Tetragonal Sr2Pd2GeSi from first principles

This crystal was derived from Sr2Rh2GeSi (P4mm) by replacing Rh by Pd.

How was it computed?
The geometry is from r2SCAN (VASP, 500 eV cutoff) under symmetry constraints. Single-point runs followed with the hybrid HSE06 (VASP) and vdW-DF2 (VASP). Values from PBEsol (VASP) follow a separate relaxation.

Computing times, on virtual CPUs of a shared Intel Xeon server
Method | k-points | One run
r2SCAN (VASP) | 9×9×4 | 4 min on 2 CPUs
PBEsol (VASP) | 9×9×4 | 86 s on 1 CPU
vdW-DF2 (VASP) | 9×9×4 | 2.1 min on 1 CPU
HSE06 (VASP) | 8×8×4 | 9.9 min on 16 CPUs
One run is the wall time to compute the 6-atom cell from scratch, at fixed geometry with those k-points, plus any analysis of its bands, orbitals and charges, which differs between methods. HSE06 (VASP) takes its exact exchange from every second k-point along each axis.

The cell's proportions changed by 26% as it relaxed. Optical values are for the mean permittivity over polarisations, from direct transitions, broadened by 0.1 eV or more, and lack excitons, local fields and phonons. They have a k-mesh of their own (16×16×8), which can leave them a few per cent off. Free electrons have Gaussian fillings of 0.2 eV here, and an assumed damping of 0.1 eV. In tests on known metals, the reflectance of orange or red light was typically 5 points off, but up to 30 in coloured ones such as copper and gold. In tests on known crystals, the index and extinction at 193 nm were typically 0.1 off, and at times 0.6. HSE06 tends to make a metal's bands too wide and its moments too large, so a GGA is often nearer to measurement. vdW-DF2 is the second nonlocal van der Waals functional, made for molecules. The density of states is a broadened average over interpolated bands, and can be 20% or more from the value at the Fermi level itself.

What does the calculation predict?
Property | r2SCAN | HSE06 | PBEsol | vdW-DF2
Formation energy (eV/atom) | −0.669 | n/a | −0.668 | n/a
Volume per atom (Å³) | 23.34 | n/a | 22.63 | n/a
Reflectance at 589 nm (%) | 54.0 | n/a | 56.5 | 51.9
Refractive index at 589 nm | 2.07 | n/a | 1.56 | 1.59
Extinction coefficient at 193 nm | 1.44 | n/a | 1.49 | 1.48
Density of states at E_F (states/eV per atom) | 0.66 | 0.53 | 0.69 | 0.73

It has no band gap in r2SCAN. It has none in HSE06 either. The machine-learned potential MACE-MPA-0 has no result, as it relaxes the parent to another structure.

Where are the atoms?
The crystal is tetragonal (P4mm). Its primitive cell in extended XYZ format, in Å:
6
Lattice="-4.4331 0 0 0 -4.4331 0 0 0 7.1253" pbc="T T T"
Si -2.217 -2.217 6.129
Ge 0 0 3.623
Sr 0 0 0.117
Sr -2.217 -2.217 2.611
Pd -2.217 0 4.968
Pd 0 -2.217 4.968